Relaxed structures: FeNi14Si

One point defect at a time was put into FeNi14Si: Ni vacancy (site 4 of 5); H interstitial. The perfect cell has 32 atoms. Its lattice was held, and the atoms relaxed.

A neutral Ni vacancy (site 4 of 5) in FeNi14Si (P4/mmm), 32-atom cell, spin-polarized, relaxed in r2SCAN:
{"group": "Fmmm", "cell": {"a": 9.877, "b": 9.877, "c": 13.874}, "sites": [["Fe", "8h", 0, 0.2438, 0], ["Ni", "4b", 0, 0, 0.5], ["Ni", "8c", 0, 0.25, 0.25], ["Ni", "8d", 0.25, 0, 0.25], ["Ni", "8e", 0.25, 0.25, 0], ["Ni", "8f", 0.25, 0.25, 0.25], ["Ni", "8i", 0, 0, 0.2495], ["Ni", "32p", 0.1246, 0.1217, 0.1233], ["Ni", "32p", 0.1253, 0.1241, 0.3754], ["Si", "8g", 0.2473, 0, 0]]}

A neutral Ni vacancy (site 4 of 5) in FeNi14Si (P4/mmm), 32-atom cell, spin-polarized, relaxed in PBEsol:
{"group": "Fmmm", "cell": {"a": 9.826, "b": 9.826, "c": 13.811}, "sites": [["Fe", "8h", 0, 0.2451, 0], ["Ni", "4b", 0, 0, 0.5], ["Ni", "8c", 0, 0.25, 0.25], ["Ni", "8d", 0.25, 0, 0.25], ["Ni", "8e", 0.25, 0.25, 0], ["Ni", "8f", 0.25, 0.25, 0.25], ["Ni", "8i", 0, 0, 0.2495], ["Ni", "32p", 0.1243, 0.1223, 0.1225], ["Ni", "32p", 0.1256, 0.1251, 0.3758], ["Si", "8g", 0.2472, 0, 0]]}

A neutral H interstitial in FeNi14Si (P4/mmm), 32-atom cell, spin-polarized, relaxed in r2SCAN:
{"group": "Imm2", "cell": {"a": 6.984, "b": 13.874, "c": 6.984}, "sites": [["Fe", "4d", 0, 0.2502, 0.9998], ["H", "2b", 0, 0.5, 0.248], ["Ni", "2a", 0, 0, 0.001], ["Ni", "2a", 0, 0, 0.499], ["Ni", "2b", 0, 0.5, 0.5047], ["Ni", "2b", 0, 0.5, 0.9952], ["Ni", "4c", 0.2457, 0, 0.7499], ["Ni", "4c", 0.2495, 0, 0.2502], ["Ni", "4d", 0, 0.1257, 0.7479], ["Ni", "4d", 0, 0.1258, 0.2519], ["Ni", "4d", 0, 0.3716, 0.2533], ["Ni", "4d", 0, 0.3737, 0.7475], ["Ni", "8e", 0.2473, 0.1259, 0.4991], ["Ni", "8e", 0.2494, 0.2499, 0.7499], ["Ni", "8e", 0.2496, 0.1256, 0.0011], ["Si", "4d", 0, 0.2502, 0.5002]]}

A neutral H interstitial in FeNi14Si (P4/mmm), 32-atom cell, spin-polarized, relaxed in PBEsol:
{"group": "Imm2", "cell": {"a": 6.948, "b": 13.811, "c": 6.948}, "sites": [["Fe", "4d", 0, 0.2501, 0.9997], ["H", "2b", 0, 0.5, 0.2493], ["Ni", "2a", 0, 0, 0.001], ["Ni", "2a", 0, 0, 0.4989], ["Ni", "2b", 0, 0.5, 0.5047], ["Ni", "2b", 0, 0.5, 0.9953], ["Ni", "4c", 0.2452, 0, 0.7499], ["Ni", "4c", 0.2491, 0, 0.2502], ["Ni", "4d", 0, 0.1261, 0.7489], ["Ni", "4d", 0, 0.1261, 0.251], ["Ni", "4d", 0, 0.3715, 0.2519], ["Ni", "4d", 0, 0.3737, 0.7486], ["Ni", "8e", 0.2477, 0.1264, 0.4991], ["Ni", "8e", 0.2493, 0.25, 0.7499], ["Ni", "8e", 0.2494, 0.1262, 0.001], ["Si", "4d", 0, 0.2501, 0.5003]]}
